Computed properties of Mg2CuSi2 (P4/mbm)

This crystal was modelled from Mg2IrSi2 (P4/mbm) by replacing Ir by Cu.

Structure relaxed by r2SCAN in our DFT code. Relaxed separately: PBEsol (our DFT code) and the machine-learned potential PET-OMAD-S.

Computing times, on virtual CPUs of a shared AMD EPYC server
Method | k-points | One run
r2SCAN (our DFT code) | 5×5×8 | 32 s on 1 CPU
r2SCAN (VASP) | 5×5×8 | not given
PBEsol (our DFT code) | 5×5×8 | 28 s on 1 CPU
r2SCAN+SOC (our DFT code) | 5×5×8 | 48 s on 2 CPUs
mBEEF (VASP) | 5×5×8 | not given
HSE06 (our DFT code) | 5×5×8 | 58 s on 4 CPUs
PET-OMAD-S | n/a | under 1 s on 1 CPU
One run is the wall time to compute the 10-atom cell from scratch, at fixed geometry with those k-points, plus any analysis of its bands, orbitals and charges, which differs between methods.

The density of states is a broadened average over interpolated bands, and can be 20% or more from the value at the Fermi level itself.

The crystal is tetragonal (P4/mbm). Its primitive cell in POSCAR format:
Mg2CuSi2
1.0
6.2155 0 0
0 6.2155 0
0 0 4.2519
Mg Si Cu
4 4 2
Direct
0.1739 0.6739 0
0.8261 0.3261 0
0.3261 0.1739 0
0.6739 0.8261 0
0.3628 0.8628 0.5
0.6372 0.1372 0.5
0.1372 0.3628 0.5
0.8628 0.6372 0.5
0 0 0.5
0.5 0.5 0.5

Method | Formation energy (eV/atom) | Volume per atom (Å³) | Bulk modulus (GPa) | Density of states at E_F (states/eV per atom)
r2SCAN | −0.030 | 16.43 | n/a | 0.37
PBEsol | −0.080 | 16.30 | n/a | 0.38
PET-OMAD-S | −0.109 | 16.24 | 79 | n/a

It has no band gap in r2SCAN. It has none in HSE06 either.

At 0 K, PBEsol finds it unstable, with imaginary vibration at the zone centre (down to 72i cm⁻¹).